Relaxed structures: CaAg

Films of CaAg with (100) faces were cut to different thicknesses. Each has the bulk's composition, and bare surfaces. The in-plane lattice was held at the bulk's, and all atoms relaxed.

The (100) surface of CaAg (Cmcm), 4.0 Å film, relaxed in PBEsol (VASP):
8
Lattice="11.1318 0 0 0 4.5999 0 0 0 15.0229" pbc="T T F"
Ca 7.337 1.15 6.393
Ca 3.795 3.45 6.393
Ag 10.368 1.15 6.948
Ag 0.764 3.45 6.948
Ag 4.802 1.15 8.075
Ag 6.33 3.45 8.075
Ca 1.771 1.15 8.63
Ca 9.361 3.45 8.63

The (100) surface of CaAg (Cmcm), 6.1 Å film, relaxed in PBEsol (VASP):
12
Lattice="11.1318 0 0 0 4.5999 0 0 0 17.0459" pbc="T T F"
Ag 10.353 1.15 6.514
Ag 0.779 3.45 6.514
Ca 7.275 1.15 6.658
Ca 3.857 3.45 6.658
Ca 1.504 1.15 8.523
Ag 4.731 1.15 8.523
Ag 6.401 3.45 8.523
Ca 9.628 3.45 8.523
Ca 7.275 1.15 10.388
Ca 3.857 3.45 10.388
Ag 10.353 1.15 10.531
Ag 0.779 3.45 10.531

The (100) surface of CaAg (Cmcm), 8.1 Å film, relaxed in PBEsol (VASP):
16
Lattice="11.1318 0 0 0 4.5999 0 0 0 19.0688" pbc="T T F"
Ca 7.28 1.15 6.587
Ca 3.851 3.45 6.587
Ag 10.359 1.15 6.663
Ag 0.773 3.45 6.663
Ag 4.747 1.15 8.356
Ag 6.385 3.45 8.356
Ca 1.556 1.15 8.611
Ca 9.576 3.45 8.611
Ca 7.122 1.15 10.458
Ca 4.01 3.45 10.458
Ag 10.313 1.15 10.712
Ag 0.819 3.45 10.712
Ag 4.793 1.15 12.406
Ag 6.339 3.45 12.406
Ca 1.714 1.15 12.482
Ca 9.417 3.45 12.482
